Tetragonal BaMg2AgGa from first principles

This crystal was derived from BaMg2InGa (I4mm) by replacing In by Ag.

Method
r2SCAN: meta-GGA DFT (our DFT code), gave the structure
HSE06: hybrid DFT (our DFT code), relaxed for itself

Computing times, on virtual CPUs of a shared Intel Xeon server
Method | k-points | One run
r2SCAN (our DFT code) | 8×8×8 | 1.9 min on 1 CPU
r2SCAN+D3(BJ)-ATM (our DFT code) | 8×8×8 | 63 s on 1 CPU
HSE06 (our DFT code) | 7×7×7 | 2.4 min on 4 CPUs
One run is the wall time to compute the 5-atom cell from scratch, at fixed geometry with those k-points, plus any analysis of its bands, orbitals and charges, which differs between methods.

The plasma energy is the unscreened one, from the bands' slopes on the Fermi surface, which was sampled on a fine grid of its own, and not on the k-mesh. It is not the plasmon's energy, which is shifted by transitions between bands. Among metals that have been measured, Drude fits to optical data mostly come within 10% of such values for simple and noble metals. They are up to about 40% lower for transition metals and their compounds, and lower still for strongly correlated ones. The mean over directions is a root mean square. The product ρλ of resistivity and mean free path follows from the Fermi surface alone, which was sampled on a fine grid of its own, and not on the k-mesh. It assumes one mean free path λ for all electrons, and gives neither ρ nor λ by itself. The smaller it is, the less resistivity a thin film's or wire's surfaces add. As a guide to real films it is rough: among metals that have been measured, fits to resistivity against thickness match it for some, and are larger for most, at times tenfold. The mean over directions is a harmonic one. HSE06 tends to make a metal's bands too wide and its moments too large, so a GGA is often nearer to measurement.

Structure
Tetragonal, I4mm (No. 107), with a = 4.770 Å, c = 11.540 Å
Mg 4b (0, 1/2, 0.2591)
Ga 2a (0, 0, 0.3854)
Ag 2a (0, 0, 0.6174)
Ba 2a (0, 0, 0.9994)

Properties
Formation energy (eV/atom): r2SCAN gives −0.278, HSE06 gives −0.267
Volume per atom (Å³): r2SCAN gives 26.26, HSE06 gives 26.72
Drude plasma energy (mean over directions), in eV: r2SCAN gives 3.67
Resistivity times mean free path, ρλ (mean over directions), in 10⁻¹⁶ Ω m²: r2SCAN gives 20.3

It has no band gap in r2SCAN. It has none in HSE06 either. PBEsol in our DFT code disagrees on the resistivity times mean free path, ρλ (mean over directions), giving 12.2 × 10⁻¹⁶ Ω m². Local-orbital rev-vdW-DF2 in the program CP2K has no result, as it failed a test of convergence.

Stability
At 0 K, the machine-learned potential PET-MAD-S 1.6 finds no imaginary vibration in a supercell of 40 atoms.